Triclinic BaGe2O5 from first principles

BaGe2O5 was built from CaGe2O5 (P-1) by replacing Ca by Mg, then replacing Mg by Ba.

How was it computed?
VASP relaxed the cell in r2SCAN, with PBE PAW potentials (O, Ge_d, Ba_sv_GW), a 520 eV cutoff, Gaussian smearing of 0.02 eV. That geometry also served for the hybrid HSE06@PBE (GPAW).

Computing times, on virtual CPUs of a shared server
Method | k-points | One run
r2SCAN (VASP) | 6×6×4 | not given
r2SCAN (GPAW) | 6×6×4 | 14 min on 8 CPUs
LAK (VASP) | 6×6×4 | not given
HSE06@PBE (GPAW) | 3×3×3 | 5 min on 6 CPUs
One run is the wall time to compute the 16-atom cell from scratch, at fixed geometry with those k-points, plus any analysis of its bands, orbitals and charges, which differs between methods.

An atom moved by 0.9 Å as the cell relaxed, so its bonds may not be those that it was built with. A machine-learned potential finds that this structure, once disturbed, distorts and gains at least 6 meV per atom.

What does the calculation predict?
Method | Band gap (eV) | Formation energy (eV/atom) | Volume per atom (Å³) | Harmonic-mean electron mass (m_e)
r2SCAN | 2.87 | −2.220 | 12.44 | 0.332
HSE06@PBE | 3.94 | n/a | n/a | n/a

In r2SCAN the gap is indirect; the valence edge is mainly O p; the conduction edge is mainly Ge s and O s.

What is known of its stability?
At 0 K, the machine-learned potential SevenNet-0 finds it unstable, with imaginary vibration at the zone centre (down to 91i cm⁻¹).

Where are the atoms?
{"space_group": "P-1 (No. 2)", "abc_angstrom": [5.643, 5.733, 7.074], "angles": [109.1, 99.39, 106.42], "sites": [["O", "2i", 0.0236, 0.1283, 0.2916], ["O", "2i", 0.3955, 0.1988, 0.6233], ["O", "2i", 0.27, 0.8639, 0.0499], ["O", "2i", 0.2463, 0.3417, 0.0535], ["O", "2i", 0.0724, 0.6977, 0.352], ["Ba", "2i", 0.6441, 0.3193, 0.3131], ["Ge", "2i", 0.293, 0.6742, 0.2003], ["Ge", "1b", 0, 0, 0.5], ["Ge", "1a", 0, 0, 0]]}